In2PSb (P3m1)

The starting structure is that of AlP (P6_3mc), with half of the P replaced by Sb and Al replaced by In in one ordered arrangement.

The geometry is from PBE (420 eV cutoff) under symmetry constraints. Values from the machine-learned potential PET-OMat-S follow a separate relaxation.

Computing times, on virtual CPUs of a shared Intel Xeon (Granite Rapids) server
Method | k-points | One run
PBE | 7×7×4 | 39 s on 1 CPU
r2SCAN | 7×7×4 | 16 s on 1 CPU
HSE06+D3(BJ) | 4×4×2 | 1.9 min on 1 CPU
PET-OMat-S | n/a | under 1 s on 1 CPU
One run is the wall time to compute the 4-atom cell from scratch, at fixed geometry with those k-points, plus any analysis of its bands, orbitals and charges, which differs between methods.

The formation energy's elemental references include orthorhombic P.

{"space_group": "P3m1 (No. 156)", "abc_angstrom": [4.44, 4.44, 7.33], "angles": [90, 90, 120], "sites": [["P", "1b", 0.3333, 0.6667, 0.3765], ["In", "1b", 0.3333, 0.6667, 0.0232], ["In", "1c", 0.6667, 0.3333, 0.4792], ["Sb", "1c", 0.6667, 0.3333, 0.8711]]}

Formation energy (eV/atom): PBE gives −0.115, PET-OMat-S gives −0.113
Volume per atom (Å³): PBE gives 31.28, PET-OMat-S gives 31.39
Bulk modulus (GPa): PBE gives 45, PET-OMat-S gives 44
Highest TO phonon at Γ (cm⁻¹): PBE gives 279, PET-OMat-S gives 275

It has no band gap in PBE.

At 0 K, PBE finds no imaginary vibration at the zone centre.